Relaxed structures: VNi4Al

In VNi4Al, a fraction x of the Al atoms was replaced by Ga. Every composition used one cell of 12 atoms with 2 of these sites, and the atoms and the lattice relaxed.

VNi4Al (C2/m), relaxed in r2SCAN (our DFT code):
{"group": "C2/m", "cell": {"a": 8.438, "b": 2.593, "c": 6.695, "beta": 113.39}, "sites": [["Al", "2c", 0, 0, 0.5], ["Ni", "4i", 0.1623, 0.5, 0.3334], ["Ni", "4i", 0.17, 0.5, 0.8333], ["V", "2a", 0, 0, 0]]}

VNi4Al (started in C2/m), relaxed in PBEsol (our DFT code) (doubtful: it relaxed to a cell whose proportions differ from the given one's by over 8%):
{"group": "P-1", "cell": {"a": 2.579, "b": 4.39, "c": 6.476, "alpha": 73.79, "beta": 78.52, "gamma": 72.93}, "sites": [["Al", "1g", 0, 0.5, 0.5], ["Ni", "2i", 0.3297, 0.5066, 0.8339], ["Ni", "2i", 0.3373, 0.9924, 0.333], ["V", "1a", 0, 0, 0]]}

VNi4Al (C2/m), relaxed in BEEF-vdW (VASP):
{"group": "C2/m", "cell": {"a": 8.541, "b": 2.631, "c": 6.807, "beta": 113.5}, "sites": [["Al", "2c", 0, 0, 0.5], ["Ni", "4i", 0.1619, 0.5, 0.3333], ["Ni", "4i", 0.1698, 0.5, 0.833], ["V", "2a", 0, 0, 0]]}

VNi4Al (C2/m), relaxed in r2SCAN+rVV10 (our DFT code):
{"group": "C2/m", "cell": {"a": 8.414, "b": 2.584, "c": 6.681, "beta": 113.41}, "sites": [["Al", "2c", 0, 0, 0.5], ["Ni", "4i", 0.1624, 0.5, 0.3335], ["Ni", "4i", 0.17, 0.5, 0.8334], ["V", "2a", 0, 0, 0]]}

VNi4Al (started in C2/m), relaxed in HSE06 (our DFT code):
{"group": "P-1", "cell": {"a": 2.586, "b": 4.408, "c": 6.466, "alpha": 73.09, "beta": 78.48, "gamma": 72.96}, "sites": [["Al", "1g", 0, 0.5, 0.5], ["Ni", "2i", 0.3316, 0.5042, 0.8326], ["Ni", "2i", 0.3386, 0.989, 0.3332], ["V", "1a", 0, 0, 0]]}

V2Ni8AlGa (P-1), relaxed in PBEsol (our DFT code) (doubtful: it relaxed to a cell whose proportions differ from the given one's by over 8%):
{"group": "P-1", "cell": {"a": 4.383, "b": 5.134, "c": 6.502, "alpha": 101.39, "beta": 98.88, "gamma": 107.02}, "sites": [["Al", "1h", 0.5, 0.5, 0.5], ["Ga", "1f", 0.5, 0, 0.5], ["Ni", "2i", 0.0074, 0.585, 0.3329], ["Ni", "2i", 0.0082, 0.0856, 0.3331], ["Ni", "2i", 0.4918, 0.8314, 0.8335], ["Ni", "2i", 0.4928, 0.3318, 0.8351], ["V", "2i", 0.0017, 0.251, 0.0019]]}

V2Ni8AlGa (P-1), relaxed in BEEF-vdW (VASP):
{"group": "P-1", "cell": {"a": 4.463, "b": 5.243, "c": 6.602, "alpha": 101.46, "beta": 99.1, "gamma": 107.06}, "sites": [["Al", "1h", 0.5, 0.5, 0.5], ["Ga", "1f", 0.5, 0, 0.5], ["Ni", "2i", 0.0081, 0.5846, 0.3329], ["Ni", "2i", 0.0094, 0.0862, 0.3328], ["Ni", "2i", 0.4923, 0.831, 0.8334], ["Ni", "2i", 0.4931, 0.3323, 0.8345], ["V", "2i", 0.0016, 0.2511, 0.0019]]}

V2Ni8AlGa (P-1), relaxed in r2SCAN+rVV10 (our DFT code):
{"group": "P-1", "cell": {"a": 4.392, "b": 5.141, "c": 6.486, "alpha": 101.43, "beta": 99.28, "gamma": 107.03}, "sites": [["Al", "1h", 0.5, 0.5, 0.5], ["Ga", "1f", 0.5, 0, 0.5], ["Ni", "2i", 0.0083, 0.5853, 0.3334], ["Ni", "2i", 0.0092, 0.086, 0.3337], ["Ni", "2i", 0.4913, 0.8311, 0.833], ["Ni", "2i", 0.4923, 0.3316, 0.8346], ["V", "2i", 0.0017, 0.2511, 0.002]]}

V2Ni8AlGa (P-1), relaxed in HSE06 (our DFT code):
{"group": "P-1", "cell": {"a": 4.401, "b": 5.152, "c": 6.499, "alpha": 101.44, "beta": 99.41, "gamma": 107.01}, "sites": [["Al", "1h", 0.5, 0.5, 0.5], ["Ga", "1f", 0.5, 0, 0.5], ["Ni", "2i", 0.0096, 0.5848, 0.3329], ["Ni", "2i", 0.0105, 0.0868, 0.333], ["Ni", "2i", 0.4945, 0.8315, 0.8327], ["Ni", "2i", 0.4952, 0.3326, 0.8343], ["V", "2i", 0.0018, 0.2515, 0.0023]]}

VNi4Ga (P-1), relaxed in r2SCAN (our DFT code):
{"group": "P-1", "cell": {"a": 2.579, "b": 4.399, "c": 6.519, "alpha": 74.19, "beta": 78.6, "gamma": 72.97}, "sites": [["Ga", "1g", 0, 0.5, 0.5], ["Ni", "2i", 0.3284, 0.5089, 0.8343], ["Ni", "2i", 0.338, 0.9909, 0.3332], ["V", "1a", 0, 0, 0]]}

VNi4Ga (started in P-1), relaxed in PBEsol (our DFT code) (doubtful: it relaxed to a cell whose proportions differ from the given one's by over 8%):
{"group": "C2/m", "cell": {"a": 8.373, "b": 2.568, "c": 6.815, "beta": 113.98}, "sites": [["Ga", "2c", 0, 0, 0.5], ["Ni", "4i", 0.1624, 0.5, 0.3327], ["Ni", "4i", 0.1715, 0.5, 0.8347], ["V", "2a", 0, 0, 0]]}

VNi4Ga (P-1), relaxed in BEEF-vdW (VASP):
{"group": "P-1", "cell": {"a": 2.623, "b": 4.459, "c": 6.623, "alpha": 74.41, "beta": 78.58, "gamma": 72.91}, "sites": [["Ga", "1g", 0, 0.5, 0.5], ["Ni", "2i", 0.3289, 0.5074, 0.8349], ["Ni", "2i", 0.3378, 0.992, 0.3321], ["V", "1a", 0, 0, 0]]}

VNi4Ga (P-1), relaxed in HSE06 (our DFT code):
{"group": "P-1", "cell": {"a": 2.575, "b": 4.395, "c": 6.522, "alpha": 74.24, "beta": 78.62, "gamma": 72.97}, "sites": [["Ga", "1g", 0, 0.5, 0.5], ["Ni", "2i", 0.3303, 0.5056, 0.8344], ["Ni", "2i", 0.3379, 0.991, 0.3324], ["V", "1a", 0, 0, 0]]}
